Computed properties of GaAlBN3 (C2221)

GaAlBN3 was built from GaAlBAs3 (C2221; itself made from GaAs by substitution) by replacing As by N.

How was it computed?
We optimised the atoms and lattice with plane-wave PBE in Quantum ESPRESSO, keeping the symmetry. We then ran the hybrid HSE06@PBE (GPAW) on the result. For comparison we relaxed it with the machine-learned potential MACE-MPA-0.

Computing times, on virtual CPUs of a shared server
Method | k-points | One run
PBE (Quantum ESPRESSO) | 6×6×6 | 92 s on 6 CPUs
HSE06@PBE (GPAW) | 3×3×3 | not given
MACE-MPA-0 | n/a | under 1 s on 1 CPU
One run is the wall time to compute the 12-atom cell from scratch, at fixed geometry with those k-points, plus any analysis of its bands, orbitals and charges, which differs between methods.

The HSE06@PBE k-mesh misses a band edge, which was reached by a step of 0.22 eV along the PBE bands.

Where are the atoms?
data_GaAlBN3
_symmetry_space_group_name_H-M 'C2221'
_symmetry_Int_Tables_number 20
_cell_length_a 4.293
_cell_length_b 12.301
_cell_length_c 4.173
_cell_angle_alpha 90
_cell_angle_beta 90
_cell_angle_gamma 90
loop_
_atom_site_label
_atom_site_fract_x
_atom_site_fract_y
_atom_site_fract_z
B1 0 0.4216 0.25
Al1 0 0.7468 0.25
Ga1 0 0.0806 0.25
N1 0.2188 0.3413 0.454
N2 0.6917 0 0

Al has 4 N at 1.88 to 1.89 Å; Ga has 4 N at 1.96 to 1.98 Å; B has 4 N at 1.61 to 1.64 Å.

What does the calculation predict?
Property | Method and value
Band gap (eV) | PBE gives 3.01, HSE06@PBE gives 4.24
Formation energy (eV/atom) | PBE gives −0.823, MACE-MPA-0 gives −0.882
Volume per atom (Å³) | PBE gives 9.18, MACE-MPA-0 gives 9.11
Bulk modulus (GPa) | MACE-MPA-0 gives 206
Harmonic-mean electron mass (m_e) | PBE gives 0.380

In PBE the gap is indirect; the valence edge is mainly N p.

What is known of its stability?
At 0 K, MACE-MPA-0 finds no imaginary vibration in a supercell of 24 atoms.